Relaxed structures: Sn2Si5C2Ge5

A uniaxial stress strained Sn2Si5C2Ge5 along [0001]. Positive strain is tensile. Indices refer to the conventional cell of the ordered crystal (R3m). The atoms and the rest of the lattice relaxed, so that the only stress is the imposed one.

Sn2Si5C2Ge5 (R3m), -2% uniaxial strain along [0001], relaxed in PBE (Quantum ESPRESSO):
{"group": "R3m", "cell": {"a": 3.861, "c": 65.536}, "sites": [["C", "3a", 0, 0, 0.1092], ["C", "3a", 0, 0, 0.5376], ["Ge", "3a", 0, 0, 0.246], ["Ge", "3a", 0, 0, 0.3923], ["Ge", "3a", 0, 0, 0.6769], ["Ge", "3a", 0, 0, 0.8276], ["Ge", "3a", 0, 0, 0.9614], ["Si", "3a", 0, 0, 0.2823], ["Si", "3a", 0, 0, 0.5665], ["Si", "3a", 0, 0, 0.7134], ["Si", "3a", 0, 0, 0.8638], ["Si", "3a", 0, 0, 0.9978], ["Sn", "3a", 0, 0, 0.1426], ["Sn", "3a", 0, 0, 0.4327]]}

Sn2Si5C2Ge5 (R3m), -1% uniaxial strain along [0001], relaxed in PBE (Quantum ESPRESSO):
{"group": "R3m", "cell": {"a": 3.854, "c": 66.205}, "sites": [["C", "3a", 0, 0, 0.1093], ["C", "3a", 0, 0, 0.5377], ["Ge", "3a", 0, 0, 0.246], ["Ge", "3a", 0, 0, 0.3924], ["Ge", "3a", 0, 0, 0.6769], ["Ge", "3a", 0, 0, 0.8277], ["Ge", "3a", 0, 0, 0.9614], ["Si", "3a", 0, 0, 0.2822], ["Si", "3a", 0, 0, 0.5664], ["Si", "3a", 0, 0, 0.7133], ["Si", "3a", 0, 0, 0.8638], ["Si", "3a", 0, 0, 0.9977], ["Sn", "3a", 0, 0, 0.1425], ["Sn", "3a", 0, 0, 0.4326]]}

Sn2Si5C2Ge5 (R3m), +1% uniaxial strain along [0001], relaxed in PBE (Quantum ESPRESSO):
{"group": "R3m", "cell": {"a": 3.84, "c": 67.543}, "sites": [["C", "3a", 0, 0, 0.4622], ["C", "3a", 0, 0, 0.8904], ["Ge", "3a", 0, 0, 0.0385], ["Ge", "3a", 0, 0, 0.1721], ["Ge", "3a", 0, 0, 0.323], ["Ge", "3a", 0, 0, 0.6075], ["Ge", "3a", 0, 0, 0.7539], ["Si", "3a", 0, 0, 0.0025], ["Si", "3a", 0, 0, 0.1363], ["Si", "3a", 0, 0, 0.2869], ["Si", "3a", 0, 0, 0.4338], ["Si", "3a", 0, 0, 0.718], ["Sn", "3a", 0, 0, 0.5674], ["Sn", "3a", 0, 0, 0.8576]]}

Sn2Si5C2Ge5 (R3m), +2% uniaxial strain along [0001], relaxed in PBE (Quantum ESPRESSO):
{"group": "R3m", "cell": {"a": 3.833, "c": 68.211}, "sites": [["C", "3a", 0, 0, 0.1097], ["C", "3a", 0, 0, 0.538], ["Ge", "3a", 0, 0, 0.2461], ["Ge", "3a", 0, 0, 0.3925], ["Ge", "3a", 0, 0, 0.677], ["Ge", "3a", 0, 0, 0.828], ["Ge", "3a", 0, 0, 0.9615], ["Si", "3a", 0, 0, 0.2819], ["Si", "3a", 0, 0, 0.5662], ["Si", "3a", 0, 0, 0.713], ["Si", "3a", 0, 0, 0.8638], ["Si", "3a", 0, 0, 0.9974], ["Sn", "3a", 0, 0, 0.1423], ["Sn", "3a", 0, 0, 0.4326]]}

Sn2Si5C2Ge5 (R3m), +2% uniaxial strain along [0001], other dimensions held, relaxed in PBE (Quantum ESPRESSO):
{"group": "R3m", "cell": {"a": 3.847, "c": 68.211}, "sites": [["C", "3a", 0, 0, 0.1097], ["C", "3a", 0, 0, 0.538], ["Ge", "3a", 0, 0, 0.2461], ["Ge", "3a", 0, 0, 0.3925], ["Ge", "3a", 0, 0, 0.677], ["Ge", "3a", 0, 0, 0.8279], ["Ge", "3a", 0, 0, 0.9615], ["Si", "3a", 0, 0, 0.2819], ["Si", "3a", 0, 0, 0.5662], ["Si", "3a", 0, 0, 0.713], ["Si", "3a", 0, 0, 0.8638], ["Si", "3a", 0, 0, 0.9974], ["Sn", "3a", 0, 0, 0.1424], ["Sn", "3a", 0, 0, 0.4327]]}
